Relaxed structures: Cu2CdSnO4

Hydrostatic pressure was applied to Cu2CdSnO4. The atoms and the lattice relaxed at each pressure.

Cu2CdSnO4 (P-3m1), unstable to distortion according to a learned potential, relaxed in PBE+D3(BJ) (GPAW) (doubtful):
{"group": "P-3m1", "cell": {"a": 3.277, "c": 11.114}, "sites": [["Cd", "1b", 0, 0, 0.5], ["Cu", "2d", "1/3", "2/3", 0.7032], ["O", "2d", "1/3", "2/3", 0.0906], ["O", "2d", "1/3", "2/3", 0.3645], ["Sn", "1a", 0, 0, 0]]}

Cu2CdSnO4 (P-3m1), at 1 GPa, relaxed in PBE+D3(BJ) (GPAW):
{"group": "P-3m1", "cell": {"a": 3.265, "c": 10.988}, "sites": [["Cd", "1b", 0, 0, 0.5], ["Cu", "2d", "1/3", "2/3", 0.7071], ["O", "2d", "1/3", "2/3", 0.092], ["O", "2d", "1/3", "2/3", 0.3643], ["Sn", "1a", 0, 0, 0]]}

Cu2CdSnO4 (P-3m1), at 2 GPa, relaxed in PBE+D3(BJ) (GPAW):
{"group": "P-3m1", "cell": {"a": 3.254, "c": 10.881}, "sites": [["Cd", "1b", 0, 0, 0.5], ["Cu", "2d", "1/3", "2/3", 0.7104], ["O", "2d", "1/3", "2/3", 0.0933], ["O", "2d", "1/3", "2/3", 0.3642], ["Sn", "1a", 0, 0, 0]]}

Cu2CdSnO4 (P-3m1), at 3 GPa, relaxed in PBE+D3(BJ) (GPAW) (doubtful):
{"group": "P-3m1", "cell": {"a": 3.245, "c": 10.796}, "sites": [["Cd", "1b", 0, 0, 0.5], ["Cu", "2d", "1/3", "2/3", 0.7129], ["O", "2d", "1/3", "2/3", 0.0944], ["O", "2d", "1/3", "2/3", 0.3641], ["Sn", "1a", 0, 0, 0]]}
